Relaxed structures: CoNi3Si8

In CoNi3Si8, one Ni atom in 6 (site 1 of 2) was replaced by Mn, Fe or Cu. All runs used one cell of 24 atoms, in which the atoms and the lattice relaxed.

CoNi3Si8 (Pmmm), relaxed in MS2 (VASP):
{"group": "Pmmm", "cell": {"a": 3.784, "b": 5.353, "c": 7.56}, "sites": [["Co", "1h", 0.5, 0.5, 0.5], ["Ni", "1f", 0.5, 0.5, 0], ["Ni", "2q", 0, 0, 0.2473], ["Si", "2m", 0, 0.2522, 0], ["Si", "2n", 0, 0.2516, 0.5], ["Si", "4v", 0.5, 0.2513, 0.2529]]}

Mn substituting for Ni (site 1 of 2) in CoNi3Si8 (Pmmm), 1 in 6, relaxed in PBE (VASP):
{"group": "Fmm2", "cell": {"a": 7.613, "b": 10.865, "c": 15.252}, "sites": [["Co", "8b", 0.25, 0.25, 0.2522], ["Mn", "4a", 0, 0, 0.6233], ["Ni", "4a", 0, 0, 0.1246], ["Ni", "4a", 0, 0, 0.3716], ["Ni", "4a", 0, 0, 0.8794], ["Ni", "8b", 0.25, 0.25, 0.4983], ["Si", "8c", 0, 0.1227, 0.4996], ["Si", "8c", 0, 0.1238, 0.749], ["Si", "8c", 0, 0.1271, 0.0025], ["Si", "8c", 0, 0.1286, 0.2479], ["Si", "16e", 0.2462, 0.1268, 0.6272], ["Si", "16e", 0.2499, 0.1248, 0.3734]]}

Fe substituting for Ni (site 1 of 2) in CoNi3Si8 (Pmmm), 1 in 6, relaxed in PBE (VASP):
{"group": "Fmm2", "cell": {"a": 7.595, "b": 10.812, "c": 15.271}, "sites": [["Co", "8b", 0.25, 0.25, 0.2513], ["Fe", "4a", 0, 0, 0.6235], ["Ni", "4a", 0, 0, 0.1244], ["Ni", "4a", 0, 0, 0.373], ["Ni", "4a", 0, 0, 0.8781], ["Ni", "8b", 0.25, 0.25, 0.4991], ["Si", "8c", 0, 0.1224, 0.5005], ["Si", "8c", 0, 0.1236, 0.7485], ["Si", "8c", 0, 0.1261, 0.0018], ["Si", "8c", 0, 0.1273, 0.2485], ["Si", "16e", 0.2461, 0.1261, 0.627], ["Si", "16e", 0.2498, 0.1258, 0.3734]]}

Cu substituting for Ni (site 1 of 2) in CoNi3Si8 (Pmmm), 1 in 6, relaxed in PBE (VASP):
{"group": "Fmm2", "cell": {"a": 7.705, "b": 10.864, "c": 15.372}, "sites": [["Co", "8b", 0.25, 0.25, 0.2501], ["Cu", "4a", 0, 0, 0.6245], ["Ni", "4a", 0, 0, 0.1243], ["Ni", "4a", 0, 0, 0.3755], ["Ni", "4a", 0, 0, 0.8756], ["Ni", "8b", 0.25, 0.25, 0.4998], ["Si", "8c", 0, 0.1253, 0.9994], ["Si", "8c", 0, 0.1263, 0.2505], ["Si", "8c", 0, 0.128, 0.4976], ["Si", "8c", 0, 0.1291, 0.7526], ["Si", "16e", 0.2451, 0.1275, 0.1268], ["Si", "16e", 0.2499, 0.1256, 0.3732]]}

Cu substituting for Ni (site 1 of 2) in CoNi3Si8 (Pmmm), 1 in 6, relaxed in MS2 (VASP):
{"group": "Fmm2", "cell": {"a": 7.679, "b": 10.64, "c": 15.235}, "sites": [["Co", "8b", 0.25, 0.25, 0.2499], ["Cu", "4a", 0, 0, 0.624], ["Ni", "4a", 0, 0, 0.1238], ["Ni", "4a", 0, 0, 0.3763], ["Ni", "4a", 0, 0, 0.8762], ["Ni", "8b", 0.25, 0.25, 0.4998], ["Si", "8c", 0, 0.1258, 0.2505], ["Si", "8c", 0, 0.1262, 0.9995], ["Si", "8c", 0, 0.1283, 0.7524], ["Si", "8c", 0, 0.1288, 0.498], ["Si", "16e", 0.2453, 0.1261, 0.1263], ["Si", "16e", 0.25, 0.1248, 0.3735]]}
